Relaxed structures: Pt3Zn3Al2

In Pt3Zn3Al2, one Al atom in 8 (12-fold site) was replaced by Si, Sn or Pb. All runs used one cell of 32 atoms, in which the atoms and the lattice relaxed.

Si substituting for Al (12-fold site) in Pt3Zn3Al2 (Pm), 1 in 8, relaxed in r2SCAN:
32
Lattice="4.9181 -4.0699 -4.9498 -4.9181 -4.0699 4.9498 -5.7553 4.0699 -5.6674" pbc="T T T"
Si -3.785 -2.035 -7.515
Pt -1.317 -2.035 -7.212
Al 1.43 -2.035 -7.204
Pt -4.783 -0.089 -6.446
Al -2.227 0.01 -6.056
Zn -6.404 -2.035 -4.958
Zn -6.322 2.035 -4.996
Zn -3.734 2.035 -4.889
Zn -3.753 -2.035 -4.842
Zn -1.031 -2.035 -4.614
Zn 1.611 -2.035 -4.526
Zn -5.17 -4.07 -3.71
Zn -5.17 0 -3.71
Pt -2.524 -4.058 -3.472
Pt -2.524 -0.012 -3.472
Zn 0.146 -4.056 -3.36
Pt 2.802 -4.107 -3.123
Pt -6.244 -2.035 -2.272
Al -3.477 -2.035 -2.222
Pt -0.927 -6.105 -1.917
Pt -0.843 -2.035 -1.904
Al 1.846 -2.035 -1.885
Pt -9.701 0.089 -1.496
Pt -4.388 -4.068 -1.068
Al -7.145 -0.01 -1.106
Pt -4.388 -0.002 -1.068
Al -1.817 -4.057 -0.767
Al -1.817 -0.012 -0.767
Zn -5.954 -2.035 0.337
Zn -3.34 -2.035 0.479
Zn -4.772 -4.084 1.59
Pt -2.117 -4.032 1.827

Si substituting for Al (12-fold site) in Pt3Zn3Al2 (Pm), 1 in 8, relaxed in PBEsol:
32
Lattice="4.906 -4.0692 -4.9433 -4.906 -4.0692 4.9433 -5.6977 4.0692 -5.6169" pbc="T T T"
Si -3.795 -2.035 -7.48
Pt -1.298 -2.035 -7.181
Al 1.452 -2.035 -7.175
Pt -4.732 -0.068 -6.384
Al -2.177 0.013 -6.008
Zn -6.343 -2.035 -4.902
Zn -6.282 2.035 -4.937
Zn -3.7 2.035 -4.851
Zn -3.7 -2.035 -4.821
Zn -1.011 -2.035 -4.585
Zn 1.615 -2.035 -4.509
Zn -5.127 -4.071 -3.683
Zn -5.127 0.002 -3.683
Pt -2.495 -4.061 -3.424
Zn 0.157 -4.05 -3.359
Pt -2.495 -0.008 -3.424
Pt 2.792 -4.109 -3.093
Pt -6.175 -2.035 -2.244
Al -3.454 -2.035 -2.206
Pt -0.853 -6.104 -1.907
Pt -0.827 -2.035 -1.893
Al 1.843 -2.035 -1.888
Pt -9.638 0.068 -1.44
Pt -4.359 -4.073 -1.058
Al -7.083 -0.013 -1.065
Pt -4.359 0.004 -1.058
Al -1.79 -4.064 -0.749
Al -1.79 -0.005 -0.749
Zn -5.925 -2.035 0.363
Zn -3.326 -2.035 0.477
Zn -4.749 -4.088 1.584
Pt -2.114 -4.029 1.85

Sn substituting for Al (12-fold site) in Pt3Zn3Al2 (Pm), 1 in 8, relaxed in r2SCAN:
32
Lattice="4.9253 -4.1306 -4.9744 -4.9253 -4.1306 4.9744 -5.7625 4.1306 -5.6947" pbc="T T T"
Pt -1.232 -2.065 -7.17
Al 1.373 -2.065 -7.249
Pt -4.829 0.086 -6.319
Al -2.221 0.002 -6.092
Zn -6.352 -2.065 -5.033
Zn -6.305 2.065 -4.962
Zn -3.745 -2.065 -4.855
Zn -3.646 2.065 -4.922
Zn -1.06 -2.065 -4.579
Zn 1.602 -2.065 -4.587
Zn -5.186 -4.124 -3.651
Zn -5.186 -0.007 -3.651
Pt -2.538 -4.13 -3.504
Pt -2.538 0 -3.504
Zn 0.156 -4.084 -3.335
Pt 2.861 -4.038 -3.251
Al -3.525 -2.065 -2.281
Pt -6.28 -2.065 -2.236
Pt -1.011 -6.196 -1.973
Sn 1.814 -6.196 -1.956
Pt -0.926 -2.065 -1.892
Al 1.83 -2.065 -1.92
Pt -9.754 -0.086 -1.345
Al -7.146 -0.002 -1.117
Pt -4.4 -4.109 -1.042
Pt -4.4 -0.021 -1.042
Al -1.82 -4.144 -0.824
Al -1.82 0.013 -0.824
Zn -5.877 -2.065 0.34
Zn -3.205 -2.065 0.299
Zn -4.769 -4.177 1.64
Pt -2.065 -4.223 1.723

Sn substituting for Al (12-fold site) in Pt3Zn3Al2 (Pm), 1 in 8, relaxed in PBEsol:
32
Lattice="4.9501 -4.121 -4.9845 -4.9501 -4.121 4.9845 -5.7007 4.121 -5.6163" pbc="T T T"
Al 1.43 -2.06 -7.222
Pt -1.164 -2.06 -7.131
Pt -4.767 0.082 -6.255
Al -2.151 0.003 -6.036
Zn -6.302 -2.06 -4.941
Zn -6.252 2.06 -4.877
Zn -3.6 2.06 -4.867
Zn -3.703 -2.06 -4.806
Zn 1.623 -2.06 -4.573
Zn -1.029 -2.06 -4.542
Zn -5.146 -4.117 -3.605
Zn -5.146 -0.004 -3.605
Pt -2.509 -4.12 -3.449
Pt -2.509 -0.001 -3.449
Zn 0.174 -4.077 -3.33
Pt 2.869 -4.028 -3.226
Pt -6.23 -2.06 -2.187
Al -3.501 -2.06 -2.245
Pt -0.978 -6.181 -1.953
Sn 1.82 -6.181 -1.962
Pt -0.897 -2.06 -1.876
Al 1.831 -2.06 -1.925
Pt -9.717 -0.082 -1.271
Al -7.101 -0.003 -1.051
Pt -4.374 -4.1 -1.01
Pt -4.374 -0.021 -1.01
Al -1.793 -4.134 -0.791
Al -1.793 0.013 -0.791
Zn -3.202 -2.06 0.325
Zn -5.862 -2.06 0.387
Zn -4.777 -4.165 1.654
Pt -2.081 -4.214 1.759

Pb substituting for Al (12-fold site) in Pt3Zn3Al2 (Pm), 1 in 8, relaxed in r2SCAN:
32
Lattice="4.9324 -4.2055 -5.0125 -4.9324 -4.2055 5.0125 -5.748 4.2055 -5.715" pbc="T T T"
Al 1.332 -2.103 -7.334
Pt -1.101 -2.103 -6.928
Al -2.185 -0.019 -6.104
Pt -4.812 0.12 -6.033
Zn -3.476 2.103 -5.012
Zn -3.833 -2.103 -4.84
Zn -6.218 2.103 -4.761
Zn 1.426 -2.103 -4.651
Zn -1.217 -2.103 -4.359
Pt -2.698 -4.214 -3.594
Pt 2.849 -4.013 -3.564
Pt -2.698 0.009 -3.594
Zn -5.334 -4.193 -3.454
Zn -5.334 -0.012 -3.454
Zn 0.119 -4.149 -3.344
Pt -1.135 -6.308 -2.284
Pt -6.437 -2.103 -2.25
Al -3.388 -2.103 -2.284
Pb 1.831 -6.308 -1.989
Al 1.819 -2.103 -1.968
Pt -0.679 -2.103 -1.747
Al -7.117 0.019 -1.092
Al -1.714 -4.249 -1.043
Pt -4.297 -4.115 -0.979
Pt -9.744 -0.12 -1.021
Pt -4.297 -0.091 -0.979
Al -1.714 0.043 -1.043
Zn -5.693 -2.103 0.206
Zn -2.967 -2.103 0.237
Zn -0.61 -6.308 0.419
Pt -2.083 -4.398 1.449
Zn -4.814 -4.262 1.669

Pb substituting for Al (12-fold site) in Pt3Zn3Al2 (Pm), 1 in 8, relaxed in PBEsol:
32
Lattice="4.9565 -4.1799 -4.9828 -4.9565 -4.1799 4.9828 -5.6998 4.1799 -5.606" pbc="T T T"
Al 1.376 -2.09 -7.249
Pt -1.098 -2.09 -7.014
Pt -4.747 0.136 -6.081
Al -2.127 -0.017 -6.034
Zn -3.432 2.09 -4.901
Zn -3.721 -2.09 -4.809
Zn -6.167 2.09 -4.761
Zn 1.561 -2.09 -4.601
Zn -1.091 -2.09 -4.442
Zn -5.218 -4.157 -3.489
Pt -2.583 -4.159 -3.472
Zn -5.218 -0.023 -3.489
Pt -2.584 -0.02 -3.472
Pt 2.864 -3.997 -3.361
Zn 0.139 -4.11 -3.278
Al -3.532 -2.09 -2.254
Pt -6.331 -2.09 -2.175
Pt -1.103 -6.27 -2.112
Pb 1.786 -6.27 -2.009
Al 1.779 -2.09 -1.934
Pt -0.871 -2.09 -1.796
Pt -9.703 -0.136 -1.098
Al -7.083 0.017 -1.051
Al -1.748 -4.229 -0.879
Pt -4.344 -4.127 -0.945
Pt -4.344 -0.053 -0.945
Al -1.748 0.049 -0.879
Zn -3.005 -2.09 0.239
Zn -5.708 -2.09 0.319
Zn -0.585 -6.27 0.554
Pt -2.093 -4.363 1.621
Zn -4.817 -4.25 1.705
